Computed properties of BiVTe4 (P2/m)

BiVTe4 was built from BiVSe4 (P2/m; itself made from HfS2 by substitution) by replacing Se by Te.

Structure relaxed by PBE+D3(BJ) in the program GPAW.

Computing times, on virtual CPUs of a shared server
Method | k-points | One run
PBE+D3(BJ) (GPAW) | 7×11×6 | 2.8 min on 8 CPUs
r2SCAN+rVV10 (VASP) | 7×11×6 | not given
One run is the wall time to compute the 6-atom cell from scratch, at fixed geometry with those k-points, plus any analysis of its bands, orbitals and charges, which differs between methods.

A machine-learned potential finds that this structure, once disturbed, distorts and gains at least 7 meV per atom. The density of states is a broadened average over interpolated bands, and can be 20% or more from the value at the Fermi level itself. Bulk BiVTe4 was computed with parallel spins. At its relaxed geometry under PBE+D3(BJ), one antiparallel start ends within 15 meV per magnetic atom, so the true order is left open.

{"space_group": "P2/m (No. 10)", "abc_angstrom": [5.935, 3.787, 7.592], "angles": [90, 94.9, 90], "sites": [["V", "1a", 0, 0, 0], ["Te", "2n", 0.7367, 0.5, 0.1351], ["Te", "2m", 0.2896, 0, 0.2907], ["Bi", "1f", 0, 0.5, 0.5]]}

Property | PBE+D3(BJ)
Formation energy (eV/atom) | −0.145
Spin moment per atom (μB) | 0.15
Volume per atom (Å³) | 28.33
Density of states at E_F (states/eV per atom) | 0.61

It has no band gap in PBE+D3(BJ), and the states at the Fermi level are mainly V d and Te p.